TiWO4 (I-4m2)

This crystal was built from TiVO4 (C2; itself made from TiO2 by substitution) by replacing V by W.

How was it computed?
VASP relaxed the cell in PBEsol, with PBE PAW potentials (O, Ti_sv, W_sv), a 520 eV cutoff, Gaussian smearing of 0.1 eV. A copy was also relaxed with the machine-learned potential CHGNet 0.3.0.

Computing times, on virtual CPUs of a shared server
Method | k-points | One run
PBEsol (VASP) | 11×11×11 | 2 min on 1 CPU
r2SCAN (VASP) | 11×11×11 | 2.7 min on 2 CPUs
CHGNet 0.3.0 | n/a | under 1 s on 1 CPU
One run is the wall time to compute the 6-atom cell from scratch, at fixed geometry with those k-points, plus any analysis of its bands, orbitals and charges, which differs between methods.

The density of states is a broadened average over interpolated bands, and can be 20% or more from the value at the Fermi level itself.

Where are the atoms?
The crystal is tetragonal (I-4m2). Its primitive cell in extended XYZ format, in Å:
6
Lattice="-2.7596 0 -2.7596 -2.7596 0 2.7596 2.7596 4.2702 0" pbc="T T T"
O 0 2.092 -0.69
O -4.139 0.089 0.69
O -2.76 2.178 -0.69
O 1.38 4.181 0.69
Ti -2.76 0 2.07
W -1.38 2.135 -2.07

What is known of its stability?
At 0 K, CHGNet 0.3.0 finds it unstable, with imaginary vibration at the zone centre (down to 209i cm⁻¹).

What does the calculation predict?
Property | Method and value
Formation energy (eV/atom) | PBEsol gives −2.490
Volume per atom (Å³) | PBEsol gives 10.84, CHGNet 0.3.0 gives 12.73
Density of states at E_F (states/eV per atom) | PBEsol gives 0.30

It has no band gap in PBEsol, and the states at the Fermi level are mainly W d, Ti d and O p.